Crystal record: TiWMoC2 (R3m)

The starting structure is that of Ta2VC2 (R-3m), with V replaced by Mo and Ta replaced by equal parts of Ti and W in one ordered arrangement.

Method
We optimised the atoms and lattice with plane-wave PBE in VASP, keeping the symmetry. For comparison we relaxed it with the machine-learned potential PET-OMat-S.

Computing times, on virtual CPUs of a shared server
Method | k-points | One run
PBE (VASP) | 13×13×13 | 2.5 min on 1 CPU
r2SCAN (VASP) | 13×13×13 | 4.1 min on 2 CPUs
PET-OMat-S | n/a | under 1 s on 1 CPU
One run is the wall time to compute the 5-atom cell from scratch, at fixed geometry with those k-points, plus any analysis of its bands, orbitals and charges, which differs between methods.

The formation energy's elemental references include diamond-cubic C. The plasma energy is the unscreened one, from the bands' slopes on the Fermi surface, which was sampled on a fine grid of its own, and not on the k-mesh. It is not the plasmon's energy, which is shifted by transitions between bands. Among metals that have been measured, Drude fits to optical data mostly come within 10% of such values for simple and noble metals. They are up to about 40% lower for transition metals and their compounds, and lower still for strongly correlated ones. The mean over directions is a root mean square. Spin-orbit coupling can matter with W: in tests on metals with 5d elements, it lowered the plasma energy by 5% typically and 17% at most. The product ρλ of resistivity and mean free path follows from the Fermi surface alone, which was sampled on a fine grid of its own, and not on the k-mesh. It assumes one mean free path λ for all electrons, and gives neither ρ nor λ by itself. The smaller it is, the less resistivity a thin film's or wire's surfaces add. As a guide to real films it is rough: among metals that have been measured, fits to resistivity against thickness match it for some, and are larger for most, at times tenfold. The mean over directions is a harmonic one. Spin-orbit coupling can matter with W: in tests on W and Pt, it raised ρλ by 10 to 25%.

Structure
{"space_group": "R3m (No. 160, hexagonal axes)", "abc_angstrom": [3.027, 3.027, 22.212], "angles": [90, 90, 120], "sites": [["C", "3a", 0, 0, 0.3932], ["C", "3a", 0, 0, 0.607], ["Ti", "3a", 0, 0, 0.2213], ["Mo", "3a", 0, 0, 0.9974], ["W", "3a", 0, 0, 0.7811]]}

Properties
Formation energy (eV/atom): PBE gives −0.253, PET-OMat-S gives −0.282
Volume per atom (Å³): PBE gives 11.75, PET-OMat-S gives 11.83
Drude plasma energy (mean over directions), in eV: PBE gives 3.69
Resistivity times mean free path, ρλ (mean over directions), in 10⁻¹⁶ Ω m²: PBE gives 10.72

It has no band gap in PBE, and the states at the Fermi level are mainly Mo d, W d and Ti d.

Stability
At 0 K, PET-OMat-S finds it unstable, with imaginary vibration in a supercell of 80 atoms (down to 81i cm⁻¹).